Relaxed structures: In2Ga3As4Sb

Films of In2Ga3As4Sb with (010) faces were cut to different thicknesses. Each has the bulk's composition, and bare surfaces. Indices refer to the conventional cell of the ordered crystal (Cm). The in-plane lattice was held at the bulk's, and all atoms relaxed.

The (010) surface of In2Ga3As4Sb (Cm), 4.2 Å film, relaxed in PBEsol (GPAW):
20
Lattice="12.5821 0.005 0 -2.8219 9.8697 0 0 0 15.0946" pbc="T T F"
Sb 4.252 7.246 6.012
As 8.704 1.529 6.122
As 3.085 3.295 6.318
As 9.949 5.301 6.349
As -1.236 9.41 6.334
In 6.128 9 7.13
Ga 4.68 4.934 7.205
Ga 3.267 1.049 7.296
Ga 10.216 3.052 7.292
In -0.948 7.025 7.37
In 6.754 2.092 7.725
Ga 8.147 5.986 7.799
Ga 2.514 7.985 7.802
Ga 9.56 9.871 7.889
In 1.248 4.063 7.965
As 5.069 0.363 8.746
As 6.466 4.478 8.761
As 7.965 8.232 8.777
As 1.002 6.461 8.973
Sb -0.628 2.309 9.083

The (010) surface of In2Ga3As4Sb (Cm), 6.3 Å film, relaxed in PBEsol (GPAW):
30
Lattice="12.5821 0.005 0 -2.8219 9.8697 0 0 0 17.1893" pbc="T T F"
As 8.368 1.59 6.187
As 2.965 3.335 6.227
Sb 4.03 7.326 6.168
As 9.576 5.435 6.332
As -1.426 9.521 6.333
In 6.168 9.012 6.842
Ga 10.123 3.119 6.888
Ga 4.701 4.896 6.929
In -0.97 6.995 6.874
Ga 3.321 1.033 6.971
As 5.054 0.352 8.595
In 7.226 1.913 8.595
Sb -0.581 2.369 8.595
In 1.817 3.856 8.595
As 6.462 4.457 8.595
Ga 8.575 5.851 8.595
As 0.938 6.37 8.595
Ga 2.975 7.808 8.595
As 8.018 8.296 8.595
Ga -2.49 9.719 8.595
Ga 3.321 1.033 10.218
Ga 10.123 3.119 10.301
Ga 4.701 4.896 10.26
In -0.97 6.995 10.315
In 6.168 9.012 10.348
As 9.576 5.435 10.857
As -1.426 9.521 10.856
As 8.368 1.59 11.002
As 2.965 3.335 10.962
Sb 4.03 7.326 11.021

The (010) surface of In2Ga3As4Sb (Cm), 8.4 Å film, relaxed in PBEsol (GPAW):
40
Lattice="12.5821 0.005 0 -2.8219 9.8697 0 0 0 19.2839" pbc="T T F"
Sb 4.047 7.319 6.121
As 8.367 1.572 6.16
As 3.008 3.345 6.211
As 9.565 5.425 6.314
As -1.43 9.526 6.302
Ga 10.066 3.124 6.958
In -1.053 7.025 6.996
In 6.106 9.017 6.967
Ga 3.247 1.064 7.078
Ga 4.663 4.931 7.06
In 1.69 3.912 8.433
Ga 2.829 7.892 8.419
In 7.105 1.943 8.457
Ga 8.491 5.847 8.505
Ga -2.624 9.764 8.458
Sb -0.659 2.396 8.647
As 0.868 6.407 8.634
As 7.971 8.284 8.64
As 4.949 0.4 8.695
As 6.403 4.482 8.723
As 8.57 1.475 10.65
As 3.091 3.347 10.644
As 9.83 5.337 10.589
Sb 4.221 7.333 10.637
As -1.299 9.414 10.561
Ga 3.61 0.91 10.779
Ga 5.078 4.831 10.826
In -0.597 6.876 10.827
Ga 10.531 2.96 10.865
In 6.57 8.849 10.851
Ga 8.127 6.001 12.206
Ga 9.543 9.869 12.224
In 6.649 2.093 12.288
In 1.226 4.079 12.317
Ga 2.364 8.056 12.326
As 4.685 0.488 12.97
As 6.272 4.593 12.982
As 0.665 6.505 13.124
As 7.888 8.282 13.073
Sb 11.749 2.387 13.163
